Relaxed structures: SrTiV2O8

Biaxial strain was applied to SrTiV2O8 in the (11-20) plane. Positive strain is tensile. Indices refer to the conventional cell of the ordered crystal (P-3m1). The atoms and the rest of the lattice relaxed, so that the only stress is the imposed one.

SrTiV2O8 (P-3m1), +1.2% biaxial strain in the (11-20) plane, relaxed in HSE06 (VASP):
{"group": "C2/m", "cell": {"a": 9.621, "b": 5.44, "c": 6.81, "beta": 90.0}, "sites": [["O", "4i", 0.1581, 0, 0.3212], ["O", "4i", 0.1661, 0.5, 0.9891], ["O", "8j", 0.082, 0.2402, 0.6745], ["Sr", "2a", 0, 0, 0], ["Ti", "2c", 0, 0, 0.5], ["V", "4i", 0.1694, 0.5, 0.7503]]}

SrTiV2O8 (P-3m1), +1.2% biaxial strain in the (11-20) plane, relaxed in PBEsol (VASP):
{"group": "C2/m", "cell": {"a": 9.624, "b": 5.439, "c": 6.735, "beta": 90.0}, "sites": [["O", "4i", 0.1576, 0, 0.3188], ["O", "4i", 0.1662, 0.5, 0.0003], ["O", "8j", 0.0817, 0.2396, 0.6775], ["Sr", "2a", 0, 0, 0], ["Ti", "2c", 0, 0, 0.5], ["V", "4i", 0.1694, 0.5, 0.756]]}

SrTiV2O8 (P-3m1), +1.2% biaxial strain in the (11-20) plane, relaxed in r2SCAN (VASP):
{"group": "C2/m", "cell": {"a": 9.639, "b": 5.447, "c": 6.792, "beta": 90.0}, "sites": [["O", "4i", 0.1579, 0, 0.3199], ["O", "4i", 0.1663, 0.5, 0.9969], ["O", "8j", 0.0817, 0.2399, 0.6765], ["Sr", "2a", 0, 0, 0], ["Ti", "2c", 0, 0, 0.5], ["V", "4i", 0.1694, 0.5, 0.7544]]}

SrTiV2O8 (P-3m1), +2.4% biaxial strain in the (11-20) plane, relaxed in HSE06 (VASP):
{"group": "C2/m", "cell": {"a": 9.735, "b": 5.394, "c": 6.891, "beta": 90.0}, "sites": [["O", "4i", 0.1561, 0, 0.3198], ["O", "4i", 0.1653, 0.5, 0.9834], ["O", "8j", 0.0841, 0.2404, 0.6711], ["Sr", "2a", 0, 0, 0], ["Ti", "2c", 0, 0, 0.5], ["V", "4i", 0.1719, 0.5, 0.7474]]}

SrTiV2O8 (P-3m1), +2.4% biaxial strain in the (11-20) plane, relaxed in PBEsol (VASP):
{"group": "C2/m", "cell": {"a": 9.738, "b": 5.39, "c": 6.815, "beta": 90.0}, "sites": [["O", "4i", 0.1557, 0, 0.3177], ["O", "4i", 0.1655, 0.5, 0.9947], ["O", "8j", 0.0835, 0.2397, 0.6746], ["Sr", "2a", 0, 0, 0], ["Ti", "2c", 0, 0, 0.5], ["V", "4i", 0.172, 0.5, 0.7532]]}

SrTiV2O8 (P-3m1), +2.4% biaxial strain in the (11-20) plane, relaxed in r2SCAN (VASP):
{"group": "C2/m", "cell": {"a": 9.753, "b": 5.401, "c": 6.873, "beta": 90.0}, "sites": [["O", "4i", 0.156, 0, 0.3185], ["O", "4i", 0.1654, 0.5, 0.9911], ["O", "8j", 0.0837, 0.24, 0.6733], ["Sr", "2a", 0, 0, 0], ["Ti", "2c", 0, 0, 0.5], ["V", "4i", 0.1719, 0.5, 0.7514]]}

SrTiV2O8 (P-3m1), +3.6% biaxial strain in the (11-20) plane, relaxed in HSE06 (VASP):
{"group": "C2/m", "cell": {"a": 9.849, "b": 5.352, "c": 6.971, "beta": 90.0}, "sites": [["O", "4i", 0.1542, 0, 0.3182], ["O", "4i", 0.164, 0.5, 0.9774], ["O", "8j", 0.0863, 0.2405, 0.6673], ["Sr", "2a", 0, 0, 0], ["Ti", "2c", 0, 0, 0.5], ["V", "4i", 0.1742, 0.5, 0.7442]]}

SrTiV2O8 (P-3m1), +3.6% biaxial strain in the (11-20) plane, relaxed in PBEsol (VASP):
{"group": "C2/m", "cell": {"a": 9.852, "b": 5.344, "c": 6.895, "beta": 90.0}, "sites": [["O", "4i", 0.1538, 0, 0.3162], ["O", "4i", 0.1645, 0.5, 0.9889], ["O", "8j", 0.0856, 0.2398, 0.6712], ["Sr", "2a", 0, 0, 0], ["Ti", "2c", 0, 0, 0.5], ["V", "4i", 0.1744, 0.5, 0.7503]]}

SrTiV2O8 (P-3m1), +3.6% biaxial strain in the (11-20) plane, relaxed in r2SCAN (VASP):
{"group": "C2/m", "cell": {"a": 9.868, "b": 5.354, "c": 6.953, "beta": 90.0}, "sites": [["O", "4i", 0.1542, 0, 0.3172], ["O", "4i", 0.1646, 0.5, 0.9857], ["O", "8j", 0.0857, 0.2401, 0.67], ["Sr", "2a", 0, 0, 0], ["Ti", "2c", 0, 0, 0.5], ["V", "4i", 0.1743, 0.5, 0.7487]]}

SrTiV2O8 (P-3m1), +3.6% biaxial strain in the (11-20) plane, other dimensions held, relaxed in HSE06 (VASP):
{"group": "C2/m", "cell": {"a": 9.849, "b": 5.489, "c": 6.971, "beta": 90.0}, "sites": [["O", "4i", 0.1571, 0, 0.323], ["O", "4i", 0.1649, 0.5, 0.9732], ["O", "8j", 0.084, 0.241, 0.6677], ["Sr", "2a", 0, 0, 0], ["Ti", "2c", 0, 0, 0.5], ["V", "4i", 0.1711, 0.5, 0.7402]]}

SrTiV2O8 (P-3m1), +3.6% biaxial strain in the (11-20) plane, other dimensions held, relaxed in PBEsol (VASP):
{"group": "C2/m", "cell": {"a": 9.852, "b": 5.49, "c": 6.895, "beta": 90.0}, "sites": [["O", "4i", 0.1568, 0, 0.321], ["O", "4i", 0.1653, 0.5, 0.984], ["O", "8j", 0.0833, 0.2402, 0.6713], ["Sr", "2a", 0, 0, 0], ["Ti", "2c", 0, 0, 0.5], ["V", "4i", 0.171, 0.5, 0.7457]]}

SrTiV2O8 (P-3m1), +3.6% biaxial strain in the (11-20) plane, other dimensions held, relaxed in r2SCAN (VASP):
{"group": "C2/m", "cell": {"a": 9.868, "b": 5.499, "c": 6.953, "beta": 90.0}, "sites": [["O", "4i", 0.1569, 0, 0.3215], ["O", "4i", 0.1651, 0.5, 0.9809], ["O", "8j", 0.0837, 0.2406, 0.6699], ["Sr", "2a", 0, 0, 0], ["Ti", "2c", 0, 0, 0.5], ["V", "4i", 0.1711, 0.5, 0.7442]]}
